Cubic BaPbUCoO6 from first principles

BaPbUCoO6 was modelled from Ba2UCuO6 (I4/m) by replacing Cu by Co, then replacing 50% of the Ba by Pb in an ordered pattern.

How was it computed?
We optimised the atoms and lattice with plane-wave PBEsol in our DFT code, keeping the symmetry. For comparison we relaxed it with the machine-learned potential CHGNet 0.3.0.

Computing times, on virtual CPUs of a shared AMD EPYC server
Method | k-points | One run
PBEsol (our DFT code) | 6×6×6 | 32 s on 1 CPU
r2SCAN (our DFT code) | 6×6×6 | 86 s on 1 CPU
OFR2 (VASP) | 6×6×6 | not given
HSE06 (our DFT code) | 6×6×6 | 83 s on 16 CPUs
CHGNet 0.3.0 | n/a | under 1 s on 1 CPU
One run is the wall time to compute the 10-atom cell from scratch, at fixed geometry with those k-points, plus any analysis of its bands, orbitals and charges, which differs between methods.

A machine-learned potential finds that this structure, once disturbed, distorts and gains at least 14 meV per atom. PBEsol often misses the gap of magnetic compounds like this one. In compounds of U, Np and Pu the orbital moment opposes the spin and is usually the larger, so a spin moment doesn't compare with a measured moment. A false metallic state tends to favour parallel spins. Real UO2, for one, is an antiferromagnet, and NpO2 and PuO2 have no ordered moment. Spin-orbit coupling is strong in a 5f shell, and a method leaves it out unless its name or settings say otherwise. PBEsol: Without a Hubbard U, the 5f levels lie too near the Fermi level, and PBEsol's volumes for magnetic 5f compounds are typically 4 to 5% below the measured ones. Bulk BaPbUCoO6 was computed with parallel spins. At its relaxed geometry under PBEsol, the lower of two antiparallel starts ends about 60 meV per magnetic atom higher, and no other order was tried.

Where are the atoms?
The crystal is cubic, F-43m (No. 216), with a = 8.207 Å. Its sites are O 24f (0, 0, 0.254); Co 4b (0, 0, 1/2); Pb 4d (1/4, 1/4, 3/4); Ba 4c (1/4, 1/4, 1/4); U 4a (0, 0, 0).

What does the calculation predict?
Formation energy (eV/atom): PBEsol gives −2.224
Spin moment per atom (μB): PBEsol gives 0.30
Volume per atom (Å³): PBEsol gives 13.82, CHGNet 0.3.0 gives 14.63

OFR2 in the program VASP disagrees on the spin moment per atom, giving 0.10 μB. The hybrid HSE06 in the program VASP has no result, as it failed a test of convergence.

What is known of its stability?
At 0 K, PBEsol finds it unstable, with imaginary vibration at the zone centre (down to 110i cm⁻¹).